Relaxed structures: TaRhPtPd

In TaRhPtPd, every Rh atom was replaced by Cu, Ag or Au. Each began in the structure of TaRhPtPd, and the atoms and the lattice relaxed within its symmetry.

TaRhPtPd (I-4m2), relaxed in PBEsol (our DFT code):
{"group": "I-4m2", "cell": {"a": 3.924, "c": 7.728}, "sites": [["Pd", "2b", 0, 0, 0.5], ["Pt", "2c", 0, 0.5, 0.25], ["Rh", "2d", 0, 0.5, 0.75], ["Ta", "2a", 0, 0, 0]]}

TaRhPtPd (I-4m2), relaxed in optPBE-vdW (VASP):
{"group": "I-4m2", "cell": {"a": 3.991, "c": 7.826}, "sites": [["Pd", "2b", 0, 0, 0.5], ["Pt", "2c", 0, 0.5, 0.25], ["Rh", "2d", 0, 0.5, 0.75], ["Ta", "2a", 0, 0, 0]]}

TaRhPtPd (I-4m2), relaxed in LDA (VASP):
{"group": "I-4m2", "cell": {"a": 3.902, "c": 7.692}, "sites": [["Pd", "2b", 0, 0, 0.5], ["Pt", "2c", 0, 0.5, 0.25], ["Rh", "2d", 0, 0.5, 0.75], ["Ta", "2a", 0, 0, 0]]}

TaRhPtPd (I-4m2), relaxed in r2SCAN+SOC (our DFT code):
{"group": "I-4m2", "cell": {"a": 3.948, "c": 7.749}, "sites": [["Pd", "2b", 0, 0, 0.5], ["Pt", "2c", 0, 0.5, 0.25], ["Rh", "2d", 0, 0.5, 0.75], ["Ta", "2a", 0, 0, 0]]}

TaRhPtPd (I-4m2), relaxed in HSE06 (our DFT code):
{"group": "I-4m2", "cell": {"a": 3.937, "c": 7.73}, "sites": [["Pd", "2b", 0, 0, 0.5], ["Pt", "2c", 0, 0.5, 0.25], ["Rh", "2d", 0, 0.5, 0.75], ["Ta", "2a", 0, 0, 0]]}

TaRhPtPd (I-4m2), relaxed in HISS (our DFT code):
{"group": "I-4m2", "cell": {"a": 3.929, "c": 7.698}, "sites": [["Pd", "2b", 0, 0, 0.5], ["Pt", "2c", 0, 0.5, 0.25], ["Rh", "2d", 0, 0.5, 0.75], ["Ta", "2a", 0, 0, 0]]}

TaCuPtPd (I-4m2), relaxed in PBEsol (our DFT code):
{"group": "I-4m2", "cell": {"a": 3.813, "c": 7.972}, "sites": [["Cu", "2d", 0, 0.5, 0.75], ["Pd", "2b", 0, 0, 0.5], ["Pt", "2c", 0, 0.5, 0.25], ["Ta", "2a", 0, 0, 0]]}

TaCuPtPd (I-4m2), relaxed in optPBE-vdW (VASP):
{"group": "I-4m2", "cell": {"a": 3.879, "c": 8.09}, "sites": [["Cu", "2d", 0, 0.5, 0.75], ["Pd", "2b", 0, 0, 0.5], ["Pt", "2c", 0, 0.5, 0.25], ["Ta", "2a", 0, 0, 0]]}

TaCuPtPd (I-4m2), relaxed in LDA (VASP):
{"group": "I-4m2", "cell": {"a": 3.786, "c": 7.941}, "sites": [["Cu", "2d", 0, 0.5, 0.75], ["Pd", "2b", 0, 0, 0.5], ["Pt", "2c", 0, 0.5, 0.25], ["Ta", "2a", 0, 0, 0]]}

TaCuPtPd (I-4m2), relaxed in r2SCAN+SOC (our DFT code):
{"group": "I-4m2", "cell": {"a": 3.834, "c": 7.996}, "sites": [["Cu", "2d", 0, 0.5, 0.75], ["Pd", "2b", 0, 0, 0.5], ["Pt", "2c", 0, 0.5, 0.25], ["Ta", "2a", 0, 0, 0]]}

TaCuPtPd (I-4m2), relaxed in HSE06 (our DFT code):
{"group": "I-4m2", "cell": {"a": 3.833, "c": 8.007}, "sites": [["Cu", "2d", 0, 0.5, 0.75], ["Pd", "2b", 0, 0, 0.5], ["Pt", "2c", 0, 0.5, 0.25], ["Ta", "2a", 0, 0, 0]]}

TaCuPtPd (I-4m2), relaxed in HISS (our DFT code):
{"group": "I-4m2", "cell": {"a": 3.834, "c": 7.949}, "sites": [["Cu", "2d", 0, 0.5, 0.75], ["Pd", "2b", 0, 0, 0.5], ["Pt", "2c", 0, 0.5, 0.25], ["Ta", "2a", 0, 0, 0]]}

TaAgPtPd (I-4m2), relaxed in PBEsol (our DFT code):
{"group": "I-4m2", "cell": {"a": 3.904, "c": 8.161}, "sites": [["Ag", "2d", 0, 0.5, 0.75], ["Pd", "2b", 0, 0, 0.5], ["Pt", "2c", 0, 0.5, 0.25], ["Ta", "2a", 0, 0, 0]]}

TaAgPtPd (I-4m2), relaxed in optPBE-vdW (VASP):
{"group": "I-4m2", "cell": {"a": 3.974, "c": 8.281}, "sites": [["Ag", "2d", 0, 0.5, 0.75], ["Pd", "2b", 0, 0, 0.5], ["Pt", "2c", 0, 0.5, 0.25], ["Ta", "2a", 0, 0, 0]]}

TaAgPtPd (I-4m2), relaxed in LDA (VASP):
{"group": "I-4m2", "cell": {"a": 3.876, "c": 8.124}, "sites": [["Ag", "2d", 0, 0.5, 0.75], ["Pd", "2b", 0, 0, 0.5], ["Pt", "2c", 0, 0.5, 0.25], ["Ta", "2a", 0, 0, 0]]}

TaAgPtPd (I-4m2), relaxed in r2SCAN+SOC (our DFT code):
{"group": "I-4m2", "cell": {"a": 3.93, "c": 8.196}, "sites": [["Ag", "2d", 0, 0.5, 0.75], ["Pd", "2b", 0, 0, 0.5], ["Pt", "2c", 0, 0.5, 0.25], ["Ta", "2a", 0, 0, 0]]}

TaAgPtPd (I-4m2), relaxed in HSE06 (our DFT code):
{"group": "I-4m2", "cell": {"a": 3.92, "c": 8.213}, "sites": [["Ag", "2d", 0, 0.5, 0.75], ["Pd", "2b", 0, 0, 0.5], ["Pt", "2c", 0, 0.5, 0.25], ["Ta", "2a", 0, 0, 0]]}

TaAgPtPd (I-4m2), relaxed in HISS (our DFT code):
{"group": "I-4m2", "cell": {"a": 3.918, "c": 8.168}, "sites": [["Ag", "2d", 0, 0.5, 0.75], ["Pd", "2b", 0, 0, 0.5], ["Pt", "2c", 0, 0.5, 0.25], ["Ta", "2a", 0, 0, 0]]}

TaAuPtPd (I-4m2), relaxed in PBEsol (our DFT code):
{"group": "I-4m2", "cell": {"a": 3.914, "c": 8.161}, "sites": [["Au", "2d", 0, 0.5, 0.75], ["Pd", "2b", 0, 0, 0.5], ["Pt", "2c", 0, 0.5, 0.25], ["Ta", "2a", 0, 0, 0]]}

TaAuPtPd (I-4m2), relaxed in optPBE-vdW (VASP):
{"group": "I-4m2", "cell": {"a": 3.985, "c": 8.273}, "sites": [["Au", "2d", 0, 0.5, 0.75], ["Pd", "2b", 0, 0, 0.5], ["Pt", "2c", 0, 0.5, 0.25], ["Ta", "2a", 0, 0, 0]]}

TaAuPtPd (I-4m2), relaxed in LDA (VASP):
{"group": "I-4m2", "cell": {"a": 3.891, "c": 8.126}, "sites": [["Au", "2d", 0, 0.5, 0.75], ["Pd", "2b", 0, 0, 0.5], ["Pt", "2c", 0, 0.5, 0.25], ["Ta", "2a", 0, 0, 0]]}

TaAuPtPd (I-4m2), relaxed in r2SCAN+SOC (our DFT code):
{"group": "I-4m2", "cell": {"a": 3.938, "c": 8.177}, "sites": [["Au", "2d", 0, 0.5, 0.75], ["Pd", "2b", 0, 0, 0.5], ["Pt", "2c", 0, 0.5, 0.25], ["Ta", "2a", 0, 0, 0]]}

TaAuPtPd (I-4m2), relaxed in HSE06 (our DFT code):
{"group": "I-4m2", "cell": {"a": 3.921, "c": 8.221}, "sites": [["Au", "2d", 0, 0.5, 0.75], ["Pd", "2b", 0, 0, 0.5], ["Pt", "2c", 0, 0.5, 0.25], ["Ta", "2a", 0, 0, 0]]}

TaAuPtPd (I-4m2), relaxed in HISS (our DFT code):
{"group": "I-4m2", "cell": {"a": 3.911, "c": 8.2}, "sites": [["Au", "2d", 0, 0.5, 0.75], ["Pd", "2b", 0, 0, 0.5], ["Pt", "2c", 0, 0.5, 0.25], ["Ta", "2a", 0, 0, 0]]}

TaAgPtPd (I-4m2), held on the lattice of TaRhPtPd, relaxed in r2SCAN (our DFT code):
{"group": "I-4m2", "cell": {"a": 3.949, "c": 7.746}, "sites": [["Ag", "2d", 0, 0.5, 0.75], ["Pd", "2b", 0, 0, 0.5], ["Pt", "2c", 0, 0.5, 0.25], ["Ta", "2a", 0, 0, 0]]}

TaAgPtPd (I-4m2), held on the lattice of TaRhPtPd, relaxed in PBEsol (our DFT code):
{"group": "I-4m2", "cell": {"a": 3.924, "c": 7.729}, "sites": [["Ag", "2d", 0, 0.5, 0.75], ["Pd", "2b", 0, 0, 0.5], ["Pt", "2c", 0, 0.5, 0.25], ["Ta", "2a", 0, 0, 0]]}

TaAgPtPd (I-4m2), held on the lattice of TaRhPtPd, relaxed in optPBE-vdW (VASP):
{"group": "I-4m2", "cell": {"a": 3.991, "c": 7.826}, "sites": [["Ag", "2d", 0, 0.5, 0.75], ["Pd", "2b", 0, 0, 0.5], ["Pt", "2c", 0, 0.5, 0.25], ["Ta", "2a", 0, 0, 0]]}

TaAgPtPd (I-4m2), held on the lattice of TaRhPtPd, relaxed in LDA (VASP):
{"group": "I-4m2", "cell": {"a": 3.902, "c": 7.692}, "sites": [["Ag", "2d", 0, 0.5, 0.75], ["Pd", "2b", 0, 0, 0.5], ["Pt", "2c", 0, 0.5, 0.25], ["Ta", "2a", 0, 0, 0]]}

TaAgPtPd (I-4m2), held on the lattice of TaRhPtPd, relaxed in r2SCAN+SOC (our DFT code):
{"group": "I-4m2", "cell": {"a": 3.948, "c": 7.748}, "sites": [["Ag", "2d", 0, 0.5, 0.75], ["Pd", "2b", 0, 0, 0.5], ["Pt", "2c", 0, 0.5, 0.25], ["Ta", "2a", 0, 0, 0]]}

TaAgPtPd (I-4m2), held on the lattice of TaRhPtPd, relaxed in HSE06 (our DFT code):
{"group": "I-4m2", "cell": {"a": 3.937, "c": 7.732}, "sites": [["Ag", "2d", 0, 0.5, 0.75], ["Pd", "2b", 0, 0, 0.5], ["Pt", "2c", 0, 0.5, 0.25], ["Ta", "2a", 0, 0, 0]]}

TaAgPtPd (I-4m2), held on the lattice of TaRhPtPd, relaxed in HISS (our DFT code):
{"group": "I-4m2", "cell": {"a": 3.929, "c": 7.698}, "sites": [["Ag", "2d", 0, 0.5, 0.75], ["Pd", "2b", 0, 0, 0.5], ["Pt", "2c", 0, 0.5, 0.25], ["Ta", "2a", 0, 0, 0]]}
